CrPt4 (P-1)

CrPt4 was modelled from CrIr4 (I4/m) by replacing Ir by Pt.

Method
We optimised the atoms and lattice with plane-wave PBEsol in VASP, keeping the symmetry. We then ran MGGAC (VASP) on the result. For comparison we relaxed it with the machine-learned potential MACE-MPA-0.

Computing times, on virtual CPUs of a shared Intel Xeon server
Method | k-points | One run
PBEsol (VASP) | 7×7×5 | not given
r2SCAN (VASP) | 7×7×5 | not given
MGGAC (VASP) | 7×7×5 | not given
MACE-MPA-0 | n/a | under 1 s on 1 CPU
PBEsol+DMFT (w2dynamics) | 10×8×8 | 12 min on 8 CPUs
One run is the wall time to compute the 10-atom cell from scratch, at fixed geometry with those k-points, plus any analysis of its bands, orbitals and charges, which differs between methods. DMFT's k-points and times are for primitive cells, which can have fewer atoms, and one run covers its bands and all the iterations of its loop.

To within 0.02 Å, the relaxed crystal has the higher symmetry I4/m. In a test of crystals so near a higher symmetry, about one in twenty had stopped over 1 meV per atom short of its minimum. MGGAC is a meta-GGA whose exchange comes from a model hole and depends on the kinetic energy density alone. The density of states is a broadened average over interpolated bands, and can be 20% or more from the value at the Fermi level itself. Bulk CrPt4 was computed with one antiparallel order, which can lower its symmetry. At its relaxed geometry under PBEsol, the parallel order ends about 110 meV per magnetic atom higher, and no other order was tried.

Properties
Formation energy (eV/atom): PBEsol gives −0.155, MACE-MPA-0 gives −0.164
Volume per atom (Å³): PBEsol gives 14.47, MACE-MPA-0 gives 15.14
Bulk modulus (GPa): MACE-MPA-0 gives 228
Density of states within 0.4 eV of E_F (states/eV per atom): PBEsol gives 1.21, MGGAC gives 1.08

It has no band gap in PBEsol, and the states at the Fermi level are mainly Pt d and Cr d. Dynamical mean-field theory (PBEsol+DMFT in w2dynamics; U = 4.5 eV and J = 0.7 eV on Cr d) describes the paramagnet at 600 K. Such results depend on U and J. The paramagnet is a bad metal, in which d electrons of Cr scatter too strongly to form quasiparticles, so it has no mass enhancement. It has unscreened d moments of up to 2.9 μB.

Stability
At 0 K, MACE-MPA-0 finds no imaginary vibration in a supercell of 80 atoms.

Structure
data_CrPt4
_symmetry_space_group_name_H-M 'P-1'
_symmetry_Int_Tables_number 2
_cell_length_a 3.859
_cell_length_b 4.738
_cell_length_c 4.742
_cell_angle_alpha 80.39
_cell_angle_beta 66
_cell_angle_gamma 65.99
loop_
_atom_site_label
_atom_site_fract_x
_atom_site_fract_y
_atom_site_fract_z
Cr1 0 0 0
Pt1 0.2036 0.398 0.1943
Pt2 0.6011 0.1946 0.6016